Relaxed structures: ScRh2CoC

In ScRh2CoC, one Co atom in 6 was replaced by Fe or Ni. All runs used one cell of 30 atoms, in which the atoms and the lattice relaxed.

ScRh2CoC (P4/mmm), relaxed in PBEsol:
{"group": "P4/mmm", "cell": {"a": 4.059, "c": 3.755}, "sites": [["C", "1d", 0.5, 0.5, 0.5], ["Co", "1c", 0.5, 0.5, 0], ["Rh", "2e", 0, 0.5, 0.5], ["Sc", "1a", 0, 0, 0]]}

Fe substituting for Co in ScRh2CoC (P4/mmm), 1 in 6, spin-polarized, relaxed in PBEsol:
{"group": "I4/mmm", "cell": {"a": 5.739, "c": 22.564}, "sites": [["C", "4e", 0, 0, 0.0832], ["C", "4e", 0, 0, 0.25], ["C", "4e", 0, 0, 0.4167], ["Co", "2b", 0, 0, 0.5], ["Co", "4e", 0, 0, 0.167], ["Co", "4e", 0, 0, 0.3331], ["Fe", "2a", 0, 0, 0], ["Rh", "8f", 0.25, 0.25, 0.25], ["Rh", "16m", 0.2499, 0.2499, 0.4163], ["Sc", "4c", 0, 0.5, 0], ["Sc", "8g", 0, 0.5, 0.1668]]}

Ni substituting for Co in ScRh2CoC (P4/mmm), 1 in 6, relaxed in PBEsol:
{"group": "I4/mmm", "cell": {"a": 5.743, "c": 22.572}, "sites": [["C", "4e", 0, 0, 0.0844], ["C", "4e", 0, 0, 0.2506], ["C", "4e", 0, 0, 0.4171], ["Co", "2b", 0, 0, 0.5], ["Co", "4e", 0, 0, 0.1669], ["Co", "4e", 0, 0, 0.3337], ["Ni", "2a", 0, 0, 0], ["Rh", "8f", 0.25, 0.25, 0.25], ["Rh", "16m", 0.2496, 0.2496, 0.0837], ["Sc", "4c", 0, 0.5, 0], ["Sc", "8g", 0, 0.5, 0.167]]}
